Relaxed structures: Y2Te3

Films of Y2Te3 were cut with (001), (010) or (100) faces. Each has the bulk's composition, and bare surfaces. The in-plane lattice was held at the bulk's, and all atoms relaxed.

The (010) surface of Y2Te3 (Fddd), 12.1 Å film, relaxed in HSE06:
40
Lattice="13.7714 -0.0136 0 -2.7734 8.3019 0 0 0 22.1301" pbc="T T F"
Te 10.461 3.345 5.999
Te 0.537 4.943 5.999
Te 1.99 0.558 6.437
Te 6.192 1.956 6.368
Te 4.806 6.332 6.368
Te 9.008 7.73 6.437
Y 8.925 0.746 6.597
Y 2.073 7.542 6.597
Y -0.627 2.229 6.667
Y 11.625 6.06 6.667
Y 6.194 2.092 9.372
Y 4.804 6.196 9.372
Y 2.064 0.681 9.539
Te 3.444 3.436 9.518
Te 7.554 4.852 9.518
Y 8.934 7.607 9.539
Te 8.944 0.668 9.575
Te -0.682 2.076 9.628
Te 11.68 6.212 9.628
Te 2.054 7.62 9.575
Te 6.181 2.068 12.502
Te 4.817 6.22 12.502
Te 2.055 0.708 12.613
Y 3.435 3.463 12.591
Te 10.326 3.462 12.555
Te 0.672 4.826 12.555
Y 7.563 4.826 12.591
Te 8.943 7.581 12.613
Y 13.076 2.038 12.758
Y -2.078 6.25 12.758
Y 6.126 1.915 15.463
Y 10.346 3.385 15.533
Y 0.652 4.904 15.533
Y 4.872 6.373 15.463
Te 3.509 3.586 15.694
Te 7.489 4.702 15.694
Te -0.693 2.188 15.762
Te 11.691 6.1 15.762
Te 8.81 0.785 16.131
Te 2.188 7.503 16.131

The (010) surface of Y2Te3 (Fddd), 12.1 Å film, relaxed in PBEsol:
40
Lattice="13.5502 0 0 -2.7208 8.1445 0 0 0 22.1301" pbc="T T F"
Te 10.24 3.332 6.105
Te 0.589 4.812 6.105
Te 6.073 1.964 6.426
Te 4.757 6.18 6.426
Te 1.984 0.596 6.497
Te 8.846 7.548 6.497
Y 8.776 0.743 6.67
Y -0.648 2.162 6.726
Y 11.477 5.982 6.726
Y 2.053 7.402 6.67
Y 6.073 2.057 9.401
Y 4.756 6.088 9.401
Te 3.349 3.4 9.508
Te 7.48 4.744 9.508
Y 2.026 0.67 9.575
Te 8.815 0.704 9.63
Te 2.014 7.44 9.63
Y 8.804 7.475 9.575
Te -0.687 2.086 9.655
Te 11.517 6.059 9.655
Te 6.102 1.986 12.475
Te 10.15 3.368 12.5
Te 0.679 4.776 12.5
Te 4.727 6.158 12.475
Te 2.066 0.672 12.623
Y 3.389 3.402 12.555
Y 7.44 4.742 12.555
Te 8.764 7.472 12.623
Y -0.658 2.015 12.729
Y 11.488 6.129 12.729
Y 6.062 1.91 15.405
Y 4.767 6.234 15.405
Y 10.188 3.33 15.461
Y 0.641 4.815 15.461
Te 3.431 3.476 15.633
Te 7.398 4.669 15.633
Te -0.658 2.108 15.704
Te 11.487 6.036 15.704
Te 8.725 0.74 16.026
Te 2.105 7.404 16.026

The (010) surface of Y2Te3 (Fddd), 12.1 Å film, relaxed in r2SCAN:
40
Lattice="13.8109 -0.0083 0 -2.7782 8.3161 0 0 0 22.1301" pbc="T T F"
Te 10.478 3.367 6.019
Te 0.554 4.94 6.019
Te 1.999 0.57 6.424
Te 6.212 1.965 6.36
Te 4.821 6.343 6.36
Te 9.033 7.738 6.424
Y 8.953 0.75 6.584
Y 2.08 7.558 6.584
Y -0.637 2.227 6.658
Y 11.67 6.081 6.658
Y 6.214 2.1 9.368
Y 4.819 6.207 9.368
Y 2.072 0.686 9.535
Te 3.454 3.445 9.513
Te 7.579 4.862 9.513
Y 8.96 7.622 9.535
Te 8.971 0.675 9.566
Te -0.685 2.08 9.622
Te 11.718 6.228 9.622
Te 2.061 7.633 9.566
Te 6.201 2.074 12.508
Te 4.831 6.234 12.508
Te 2.062 0.709 12.617
Y 3.444 3.468 12.595
Te 10.356 3.471 12.564
Te 0.677 4.837 12.564
Y 7.589 4.84 12.595
Te 8.97 7.599 12.617
Y 13.114 2.045 12.762
Y -2.081 6.263 12.762
Y 6.154 1.927 15.472
Y 10.374 3.396 15.546
Y 0.659 4.912 15.546
Y 4.879 6.381 15.472
Te 3.517 3.584 15.706
Te 7.516 4.724 15.706
Te -0.696 2.189 15.77
Te 11.729 6.119 15.77
Te 8.849 0.778 16.111
Te 2.184 7.53 16.111

The (100) surface of Y2Te3 (Fddd), 8.6 Å film, relaxed in HSE06:
40
Lattice="14.4349 0.0033 0 -5.2494 11.1319 0 0 0 19.5295" pbc="T T F"
Te -2.625 5.566 6.021
Te 7.426 3.904 6.087
Te 1.76 7.231 6.087
Te 0 0 6.39
Te 3.623 2.02 6.383
Te 5.562 9.116 6.383
Y 12.875 2.987 6.837
Y -3.69 8.148 6.837
Y 2.587 4.705 7.071
Y 6.599 6.43 7.071
Y 5.883 2.717 8.263
Y 3.303 8.418 8.263
Te 7.217 0.002 8.643
Y 1.9 0.915 8.604
Y 7.285 10.22 8.604
Te 11.135 1.835 8.807
Te -1.95 9.301 8.807
Te 0.468 3.665 8.853
Te 8.718 7.471 8.853
Te 4.593 5.568 9.039
Te -2.625 5.566 10.491
Te 3.918 1.833 10.723
Te 7.685 3.666 10.677
Te 1.5 7.469 10.677
Te 5.267 9.302 10.723
Te 0 0 10.887
Y 9.117 0.917 10.926
Y 0.068 10.218 10.926
Y 13.1 2.719 11.266
Y -3.915 8.416 11.266
Y 9.804 4.707 12.458
Y -0.619 6.428 12.458
Y 5.658 2.985 12.692
Y 3.528 8.15 12.692
Te 7.217 0.002 13.14
Te 10.84 2.021 13.147
Te -1.655 9.114 13.147
Te 0.208 3.903 13.443
Te 8.977 7.233 13.443
Te 4.593 5.568 13.509

The (100) surface of Y2Te3 (Fddd), 8.6 Å film, relaxed in PBEsol:
40
Lattice="14.2093 0 0 -5.1699 10.9633 0 0 0 19.5295" pbc="T T F"
Te 7.348 3.844 6.157
Te -2.585 5.482 6.203
Te 1.691 7.119 6.157
Te 0 0 6.427
Te 3.595 1.923 6.415
Te 5.444 9.04 6.415
Y 12.761 2.902 6.863
Y -3.722 8.061 6.863
Y 2.589 4.603 7.079
Y 6.451 6.36 7.079
Y 5.794 2.68 8.318
Y 3.245 8.283 8.318
Te 7.105 0 8.611
Y 1.889 0.89 8.646
Y 7.15 10.073 8.646
Te 10.944 1.843 8.79
Te -1.904 9.12 8.79
Te 0.512 3.644 8.901
Te 8.528 7.319 8.901
Te 4.52 5.482 9.088
Te -2.585 5.482 10.442
Te 7.616 3.644 10.628
Te 1.423 7.319 10.628
Te 3.839 1.843 10.739
Te 5.2 9.12 10.739
Te 0 0 10.918
Y 8.994 0.89 10.884
Y 0.045 10.073 10.884
Y 12.899 2.68 11.211
Y -3.86 8.283 11.211
Y 9.693 4.603 12.45
Y -0.654 6.36 12.45
Y 5.656 2.902 12.667
Y 3.383 8.061 12.667
Te 7.105 0 13.102
Te 10.7 1.923 13.115
Te -1.661 9.04 13.115
Te 4.52 5.482 13.327
Te 0.244 3.844 13.372
Te 8.796 7.119 13.372

The (100) surface of Y2Te3 (Fddd), 8.6 Å film, relaxed in r2SCAN:
40
Lattice="14.4769 0.0061 0 -5.2626 11.1598 0 0 0 19.5295" pbc="T T F"
Te -2.631 5.58 6.046
Te 7.494 3.909 6.109
Te 1.721 7.257 6.109
Te 0 0 6.389
Te 3.644 2.029 6.379
Te 5.57 9.137 6.379
Y 12.922 2.988 6.828
Y -3.708 8.178 6.828
Y 2.583 4.717 7.057
Y 6.631 6.449 7.057
Y 5.907 2.725 8.265
Y 3.307 8.441 8.265
Te 7.238 0.003 8.637
Y 1.914 0.919 8.605
Y 7.3 10.247 8.605
Te 11.164 1.843 8.794
Te 0.475 3.675 8.849
Te 8.739 7.491 8.849
Te -1.949 9.323 8.794
Te 4.607 5.583 9.01
Te -2.631 5.58 10.52
Te 3.925 1.839 10.735
Te 7.713 3.678 10.68
Te 1.501 7.488 10.68
Te 5.289 9.326 10.735
Te 0 0 10.892
Y 9.153 0.922 10.925
Y 0.062 10.244 10.925
Y 13.146 2.728 11.264
Y -3.931 8.438 11.264
Y 9.821 4.72 12.472
Y -0.607 6.446 12.472
Y 5.684 2.985 12.701
Y 3.53 8.181 12.701
Te 7.238 0.003 13.14
Te 10.883 2.032 13.151
Te -1.668 9.134 13.151
Te 0.255 3.906 13.42
Te 8.959 7.26 13.42
Te 4.607 5.583 13.483
